Ga3Al5P7As (R3m)

The starting structure is that of AlP (F-43m), with 1/8 of the P replaced by As and 3/8 of the Al replaced by Ga in one ordered arrangement.

VASP relaxed the cell in HSE06, with PBE PAW potentials (Al, P, Ga_d, As), a 450 eV cutoff, Gaussian smearing of 0.02 eV, 25% exact exchange screened at 0.2 1/Å, and energies, forces and stresses corrected to twice the k-points along each axis by r2SCAN's change. A copy was also relaxed with r2SCAN (VASP) and the machine-learned potential MACE-MPA-0.

Computing times, on virtual CPUs of a shared Intel Xeon server
Method | k-points | One run
HSE06 (VASP) | 3×3×3 | 9.9 min on 16 CPUs
r2SCAN (VASP) | 7×7×7 | 4.3 min on 4 CPUs
TM (VASP) | 7×7×7 | 4.4 min on 4 CPUs
MACE-MPA-0 | n/a | under 1 s on 1 CPU
One run is the wall time to compute the 16-atom cell from scratch, at fixed geometry with those k-points, plus any analysis of its bands, orbitals and charges, which differs between methods. Semilocal runs correct the energies, forces and stresses of HSE06 (VASP) for a coarse k-mesh, and a single run's time leaves them out.

The formation energy's elemental references include orthorhombic P. The HSE06 k-mesh is coarse, which can put its gap about 0.1 eV off.

Property | HSE06 | r2SCAN | MACE-MPA-0
Band gap (eV) | 2.17 | 1.77 | n/a
Formation energy (eV/atom) | −0.632 | −0.642 | −0.533
Volume per atom (Å³) | 20.67 | 20.68 | 21.11
Bulk modulus (GPa) | n/a | n/a | 89

In HSE06 the gap is indirect; the valence edge is mainly As p and P p. mBJ in the program VASP has no result, as it failed a test of convergence.

At 0 K, MACE-MPA-0 finds no imaginary vibration in a supercell of 64 atoms.

data_Ga3Al5P7As
_symmetry_space_group_name_H-M 'R3m'
_symmetry_Int_Tables_number 160
_cell_length_a 3.881
_cell_length_b 3.881
_cell_length_c 76.068
_cell_angle_alpha 90
_cell_angle_beta 90
_cell_angle_gamma 120
loop_
_atom_site_label
_atom_site_fract_x
_atom_site_fract_y
_atom_site_fract_z
Al1 0 0 0.6251
Al2 0 0 0.8757
Al3 0 0 0.5011
Al4 0 0 0.1239
Al5 0 0 0.3745
P1 0 0 0.6562
P2 0 0 0.2816
P3 0 0 0.9068
P4 0 0 0.5322
P5 0 0 0.7804
P6 0 0 0.4056
P7 0 0 0.031
Ga1 0 0 0.9999
Ga2 0 0 0.2505
Ga3 0 0 0.7493
As1 0 0 0.1561